Relaxed structures: LuAlO3

One point defect at a time was put into LuAlO3: Al vacancy (4-fold site); Lu vacancy (7-fold site). The perfect cell has 30 atoms. Its lattice was held, and the atoms relaxed.

A neutral Al vacancy (4-fold site) in LuAlO3 (Cm), 30-atom cell, spin-polarized, relaxed in PBE (VASP):
29
Lattice="3.9949 0.7876 6.1454 5.744 4.716 -1.068 -5.8192 4.7438 -0.0956" pbc="T T T"
O 2.266 6.543 -0.533
O 2.37 3.384 0.036
Lu 3.732 4.977 0.096
O -3.502 4.925 0.154
Lu -2.062 6.62 0.382
O -0.498 8.23 0.577
Lu -1.929 3.433 0.712
O -0.477 5.066 0.98
Lu 6.788 5.188 1.164
O -0.452 1.937 1.365
Lu 0.994 6.721 1.464
O 2.691 8.377 1.564
Lu 1.107 3.586 1.759
O 2.688 5.26 1.923
O 2.714 2.028 2.321
O 0.989 8.516 2.807
O 0.797 5.476 3.34
Al 2.808 8.601 3.379
O 4.615 8.644 3.609
Al 2.651 5.425 3.721
O 0.823 2.132 3.752
Al 5.467 7.133 4.019
Al 2.676 2.302 4.105
O 8.361 5.532 4.112
O 4.371 5.785 4.069
O 2.567 7.126 4.404
O 4.401 2.064 4.527
Al -0.301 5.505 4.707
O 2.46 3.965 4.753

A neutral Lu vacancy (7-fold site) in LuAlO3 (Cm), 30-atom cell, spin-polarized, relaxed in PBE (VASP):
29
Lattice="3.9949 0.7876 6.1454 5.744 4.716 -1.068 -5.8192 4.7438 -0.0956" pbc="T T T"
O 2.206 6.509 -0.529
O 2.231 3.368 -0.143
O -3.404 4.925 -0.083
Lu 4.018 5.018 0.197
Lu -2.13 6.564 0.387
O -0.607 8.05 0.614
Lu -2.105 3.468 0.767
O -0.505 5.076 0.959
O -0.559 2.106 1.345
Lu 1.011 6.83 1.421
O 2.761 8.236 1.62
Lu 1.037 3.509 1.829
O 2.734 5.216 1.886
O 2.809 2.221 2.36
O 0.831 8.284 3.131
O 0.778 5.369 3.257
Al 2.679 8.619 3.359
O 4.527 8.662 3.643
Al 2.724 5.434 3.662
O 0.877 2.511 3.841
O 4.62 5.482 3.927
Al 2.73 2.27 4.14
O 8.27 5.535 4.129
Al 5.38 7.116 4.053
O 4.577 2.326 4.423
Al 5.405 3.938 4.444
O 2.586 7.097 4.381
Al -0.357 5.527 4.615
O 2.611 3.993 4.763
